Computed properties of Li2HgSiSe4 (Pmn21)

This crystal was modelled from Cu2HgSiSe4 (Pmn21) by replacing Cu by Li.

Method
VASP relaxed the cell in r2SCAN, with PBE PAW potentials (Li_sv, Si, Se, Hg), a 520 eV cutoff, Gaussian smearing of 0.02 eV. That geometry also served for the hybrid HSE06 (VASP). A copy was also relaxed with PBEsol (VASP).

Computing times, on virtual CPUs of a shared AMD EPYC server
Method | k-points | One run
r2SCAN (VASP) | 3×4×4 | 4.1 min on 6 CPUs
PBEsol (VASP) | 3×4×4 | 3.9 min on 2 CPUs
r2SCANh (VASP) | 2×2×2 | 3.3 min on 16 CPUs
HSE06 (VASP) | 2×2×2 | 2.7 min on 16 CPUs
One run is the wall time to compute the 16-atom cell from scratch, at fixed geometry with those k-points, plus any analysis of its bands, orbitals and charges, which differs between methods.

Spin-orbit coupling is left out of the properties listed below, though the crystal holds Hg. Optical values are for the mean permittivity over polarisations, from direct transitions, broadened by 0.1 eV or more, and lack excitons, local fields and phonons. They have a k-mesh of their own (4×6×6), which can leave them a few per cent off. For HSE06 they come from the transitions of r2SCAN, all moved by the difference between the direct gaps, which can jump by a few tenths of an eV where that gap changes its k-point or its bands. The onset of absorption is not the band gap. In tests on known crystals, it was typically 23% too low in PBEsol and 8% too low in r2SCAN, but 9% too high with the hybrid HSE06. In tests on transparent crystals, the index at 589 nm was typically 11% too high in PBEsol and 6% too high in r2SCAN, and 3 or 4% off with the hybrid HSE06.

Structure
Orthorhombic, Pmn21 (No. 31), with a = 8.065 Å, b = 7.118 Å, c = 6.736 Å
Si 2a (0, 0.675, 0.507)
Li 4b (0.247, 0.175, 0.501)
Se 2a (0, 0.696, 0.169), 2a (0, 0.370, 0.605), 4b (0.275, 0.166, 0.126)
Hg 2a (0, 0.355, 0.004)

Li has 4 Se at 2.51 to 2.57 Å; Si has 4 Se at 2.27 to 2.28 Å; Hg has 4 Se at 2.67 to 2.72 Å.

Stability
At 0 K, the machine-learned potential PET-OMAD-S finds no imaginary vibration in a supercell of 32 atoms.

Properties
Band gap (eV): r2SCAN gives 1.80, HSE06 gives 2.38, PBEsol gives 1.41
Formation energy (eV/atom): r2SCAN gives −0.852, PBEsol gives −0.714
Volume per atom (Å³): r2SCAN gives 24.17, PBEsol gives 23.76
Onset of strong absorption (10 per μm), in eV: r2SCAN gives 2.55, HSE06 gives 3.08, PBEsol gives 2.27
Reflectance at 589 nm (%): r2SCAN gives 24.0, HSE06 gives 19.7, PBEsol gives 28.5
Refractive index at 589 nm: r2SCAN gives 2.92, HSE06 gives 2.59, PBEsol gives 3.26

In r2SCAN the gap is nearly direct; the valence edge is mainly Se p; the conduction edge is mainly Hg s, Se p and Se s.